Relaxed structures: GeTe

One point defect at a time was put into GeTe: Ge vacancy; Te-on-Ge antisite; Te interstitial. The perfect cell has 32 atoms. Its lattice was held, and the atoms relaxed.

A neutral Ge vacancy in GeTe (R3m), 32-atom cell, relaxed in PBEsol (GPAW):
{"group": "R3m", "cell": {"a": 16.622, "c": 10.427}, "sites": [["Ge", "9b", 0.0835, 0.167, 0.6675], ["Ge", "9b", 0.164, 0.082, 0.3294], ["Ge", "9b", 0.1684, 0.3367, 0.3427], ["Ge", "18c", 0.0863, 0.4171, 0.664], ["Te", "3a", 0, 0, 0.5199], ["Te", "9b", 0.0001, 0.5, 0.5202], ["Te", "9b", 0.0841, 0.1683, 0.1878], ["Te", "9b", 0.1659, 0.0829, 0.8542], ["Te", "18c", 0.0845, 0.4172, 0.188]]}

A neutral Te interstitial in GeTe (R3m), 32-atom cell, relaxed in PBEsol (GPAW):
33
Lattice="0 9.5967 -3.4757 8.311 -4.7983 -3.4757 -8.311 -4.7983 -3.4757" pbc="T T T"
Te 1.774 -0.958 -8.693
Ge -1.945 1.224 -7.171
Ge -0.035 -2.357 -7.061
Ge 1.977 1.308 -7.057
Ge 4.155 -2.302 -6.913
Ge -4.155 2.129 -6.071
Te 2.065 -3.5 -5.485
Te 4.155 0.13 -5.509
Te -2.013 -3.548 -5.441
Te -0.1 0.143 -5.382
Te 2.158 3.774 -5.351
Te 6.153 3.774 -5.351
Te 4.155 -7.058 -5.262
Te -0.114 -7.011 -5.33
Te -4.155 -0.406 -5.166
Te -1.774 3.84 -5.218
Ge 2.092 -1.11 -3.702
Ge 6.219 -1.11 -3.702
Ge 1.945 6.023 -3.696
Te -4.155 -4.781 -3.583
Ge 4.155 -4.757 -3.623
Ge 0.035 2.441 -3.586
Ge -1.977 6.107 -3.581
Ge 0.111 -4.635 -3.469
Ge 8.2 -4.635 -3.469
Ge -6.256 -1.208 -3.531
Ge -2.055 -1.208 -3.531
Ge 4.155 2.322 -3.544
Te 4.155 -2.302 -2.257
Te -2.065 1.298 -2.009
Te 2.013 1.251 -1.965
Te 0.114 -2.213 -1.855
Te 0.1 4.941 -1.907
